Relaxed structures: Pd5NiTe6

A uniaxial stress strained Pd5NiTe6 along [0001]. Positive strain is tensile. The atoms and the rest of the lattice relaxed, so that the only stress is the imposed one.

Pd5NiTe6 (P-3m1), -0.75% uniaxial strain along [0001], relaxed in PBE (VASP):
{"group": "P-3m1", "cell": {"a": 4.193, "c": 16.868}, "sites": [["Ni", "1b", 0, 0, 0.5], ["Pd", "1a", 0, 0, 0], ["Pd", "2c", 0, 0, 0.17], ["Pd", "2c", 0, 0, 0.34], ["Te", "2d", "1/3", "2/3", 0.2543], ["Te", "2d", "1/3", "2/3", 0.5741], ["Te", "2d", "1/3", "2/3", 0.9153]]}

Pd5NiTe6 (P-3m1), -1.5% uniaxial strain along [0001], relaxed in PBE (VASP):
{"group": "P-3m1", "cell": {"a": 4.203, "c": 16.741}, "sites": [["Ni", "1b", 0, 0, 0.5], ["Pd", "1a", 0, 0, 0], ["Pd", "2c", 0, 0, 0.1699], ["Pd", "2c", 0, 0, 0.34], ["Te", "2d", "1/3", "2/3", 0.2542], ["Te", "2d", "1/3", "2/3", 0.5742], ["Te", "2d", "1/3", "2/3", 0.9154]]}

Pd5NiTe6 (P-3m1), -2.25% uniaxial strain along [0001], relaxed in PBE (VASP):
{"group": "P-3m1", "cell": {"a": 4.214, "c": 16.613}, "sites": [["Ni", "1b", 0, 0, 0.5], ["Pd", "1a", 0, 0, 0], ["Pd", "2c", 0, 0, 0.1699], ["Pd", "2c", 0, 0, 0.34], ["Te", "2d", "1/3", "2/3", 0.2542], ["Te", "2d", "1/3", "2/3", 0.5743], ["Te", "2d", "1/3", "2/3", 0.9154]]}

Pd5NiTe6 (P-3m1), -2.25% uniaxial strain along [0001], other dimensions held, relaxed in PBE (VASP):
{"group": "P-3m1", "cell": {"a": 4.183, "c": 16.613}, "sites": [["Ni", "1b", 0, 0, 0.5], ["Pd", "1a", 0, 0, 0], ["Pd", "2c", 0, 0, 0.17], ["Pd", "2c", 0, 0, 0.34], ["Te", "2d", "1/3", "2/3", 0.2544], ["Te", "2d", "1/3", "2/3", 0.5741], ["Te", "2d", "1/3", "2/3", 0.9154]]}
